Relaxed structures: MoAl4

In MoAl4, every Mo atom was replaced by Ti, Ta or W. Each began in the structure of MoAl4, and the atoms and the lattice relaxed within its symmetry.

MoAl4 (I4/m), relaxed in SOGGA (VASP):
{"group": "I4/m", "cell": {"a": 6.541, "c": 3.505}, "sites": [["Al", "8h", 0.1059, 0.7036, 0.5], ["Mo", "2a", 0, 0, 0]]}

MoAl4 (I4/m), relaxed in r2SCAN+SOC (our DFT code):
{"group": "I4/m", "cell": {"a": 6.557, "c": 3.507}, "sites": [["Al", "8h", 0.1056, 0.7037, 0.5], ["Mo", "2a", 0, 0, 0]]}

MoAl4 (I4/m), relaxed in HISS+SOC (our DFT code):
{"group": "I4/m", "cell": {"a": 6.559, "c": 3.475}, "sites": [["Al", "8h", 0.1057, 0.7068, 0.5], ["Mo", "2a", 0, 0, 0]]}

TiAl4 (I4/m), relaxed in SOGGA (VASP):
{"group": "I4/m", "cell": {"a": 6.444, "c": 3.797}, "sites": [["Al", "8h", 0.106, 0.7038, 0.5], ["Ti", "2a", 0, 0, 0]]}

TiAl4 (I4/m), relaxed in r2SCAN+SOC (our DFT code):
{"group": "I4/m", "cell": {"a": 6.45, "c": 3.815}, "sites": [["Al", "8h", 0.1061, 0.7036, 0.5], ["Ti", "2a", 0, 0, 0]]}

TiAl4 (I4/m), relaxed in HISS+SOC (our DFT code):
{"group": "I4/m", "cell": {"a": 6.433, "c": 3.836}, "sites": [["Al", "8h", 0.1095, 0.7066, 0.5], ["Ti", "2a", 0, 0, 0]]}

TiAl4 (I4/m), relaxed in optB88-vdW (CP2K):
{"group": "I4/m", "cell": {"a": 6.507, "c": 3.852}, "sites": [["Al", "8h", 0.109, 0.7057, 0.5], ["Ti", "2a", 0, 0, 0]]}

TaAl4 (I4/m), relaxed in r2SCAN (our DFT code):
{"group": "I4/m", "cell": {"a": 6.54, "c": 3.737}, "sites": [["Al", "8h", 0.1109, 0.7031, 0.5], ["Ta", "2a", 0, 0, 0]]}

TaAl4 (I4/m), relaxed in PBEsol (our DFT code):
{"group": "I4/m", "cell": {"a": 6.546, "c": 3.729}, "sites": [["Al", "8h", 0.1114, 0.7033, 0.5], ["Ta", "2a", 0, 0, 0]]}

TaAl4 (I4/m), relaxed in LDA (VASP):
{"group": "I4/m", "cell": {"a": 6.503, "c": 3.708}, "sites": [["Al", "8h", 0.1113, 0.7035, 0.5], ["Ta", "2a", 0, 0, 0]]}

TaAl4 (I4/m), relaxed in SOGGA (VASP):
{"group": "I4/m", "cell": {"a": 6.539, "c": 3.717}, "sites": [["Al", "8h", 0.1108, 0.7027, 0.5], ["Ta", "2a", 0, 0, 0]]}

TaAl4 (I4/m), relaxed in r2SCAN+SOC (our DFT code):
{"group": "I4/m", "cell": {"a": 6.541, "c": 3.733}, "sites": [["Al", "8h", 0.1109, 0.7029, 0.5], ["Ta", "2a", 0, 0, 0]]}

TaAl4 (I4/m), relaxed in HSE06 (our DFT code):
{"group": "I4/m", "cell": {"a": 6.554, "c": 3.762}, "sites": [["Al", "8h", 0.113, 0.7061, 0.5], ["Ta", "2a", 0, 0, 0]]}

TaAl4 (I4/m), relaxed in HISS+SOC (our DFT code):
{"group": "I4/m", "cell": {"a": 6.532, "c": 3.756}, "sites": [["Al", "8h", 0.113, 0.7063, 0.5], ["Ta", "2a", 0, 0, 0]]}

TaAl4 (I4/m), relaxed in optB88-vdW (CP2K):
{"group": "I4/m", "cell": {"a": 6.6, "c": 3.777}, "sites": [["Al", "8h", 0.114, 0.7049, 0.5], ["Ta", "2a", 0, 0, 0]]}

WAl4 (I4/m), relaxed in SOGGA (VASP):
{"group": "I4/m", "cell": {"a": 6.514, "c": 3.545}, "sites": [["Al", "8h", 0.1084, 0.7027, 0.5], ["W", "2a", 0, 0, 0]]}

WAl4 (I4/m), relaxed in r2SCAN+SOC (our DFT code):
{"group": "I4/m", "cell": {"a": 6.519, "c": 3.553}, "sites": [["Al", "8h", 0.1083, 0.7028, 0.5], ["W", "2a", 0, 0, 0]]}

WAl4 (I4/m), relaxed in HISS+SOC (our DFT code):
{"group": "I4/m", "cell": {"a": 6.526, "c": 3.529}, "sites": [["Al", "8h", 0.1096, 0.7044, 0.5], ["W", "2a", 0, 0, 0]]}

WAl4 (I4/m), relaxed in optB88-vdW (CP2K):
{"group": "I4/m", "cell": {"a": 6.564, "c": 3.588}, "sites": [["Al", "8h", 0.1103, 0.7027, 0.5], ["W", "2a", 0, 0, 0]]}
